Computed properties of Na5AgF6 (P2/m)

The starting structure is that of NaF (Fm-3m), with 1/6 of the Na replaced by Ag in one ordered arrangement.

How was it computed?
Structure relaxed by PBE in the program GPAW. Also run on that structure: the hybrid PBE0 (VASP) and r2SCAN (Quantum ESPRESSO). Relaxed separately: the machine-learned potential PET-MAD-S 1.6.

Computing times, on virtual CPUs of a shared server
Method | k-points | One run
PBE (GPAW) | 5×8×3 | 2.8 min on 2 CPUs
r2SCAN (Quantum ESPRESSO) | 5×8×3 | not given
PBE0 (VASP) | 3×5×2 | not given
PET-MAD-S 1.6 | n/a | under 1 s on 1 CPU
One run is the wall time to compute the 12-atom cell from scratch, at fixed geometry with those k-points, plus any analysis of its bands, orbitals and charges, which differs between methods.

Where are the atoms?
The crystal is monoclinic (P2/m). Its primitive cell in fractional coordinates:
a, b, c = 5.837, 3.344, 8.299 Å; α, β, γ = 90°, 90.7°, 90°
F 0.3164 0 0.6838
F 0.8406 0.5 0.6721
F 0.6836 0 0.3162
F 0.5 0.5 0
F 0.1594 0.5 0.3279
F 0 0 0
Na 0.6641 0 0.8347
Na 0.164 0.5 0.8405
Na 0 0 0.5
Na 0.836 0.5 0.1595
Na 0.3359 0 0.1653
Ag 0.5 0.5 0.5

Na has 6 F at 2.30 to 2.39 Å; Ag has 6 F at 2.43 to 2.51 Å.

What does the calculation predict?
Property | Method and value
Band gap (eV) | PBE gives 2.45, PBE0 gives 5.21, r2SCAN gives 3.04
Formation energy (eV/atom) | PBE gives −2.403, PET-MAD-S 1.6 gives −2.658
Volume per atom (Å³) | PBE gives 13.50, PET-MAD-S 1.6 gives 12.67
Bulk modulus (GPa) | PET-MAD-S 1.6 gives 55
Harmonic-mean electron mass (m_e) | PBE gives 0.695
Highest TO phonon at Γ (cm⁻¹) | PBE gives 351, PET-MAD-S 1.6 gives 367

In PBE the gap is indirect; the valence edge is mainly Ag d and F p.

What is known of its stability?
At 0 K, PBE finds no imaginary vibration at the zone centre.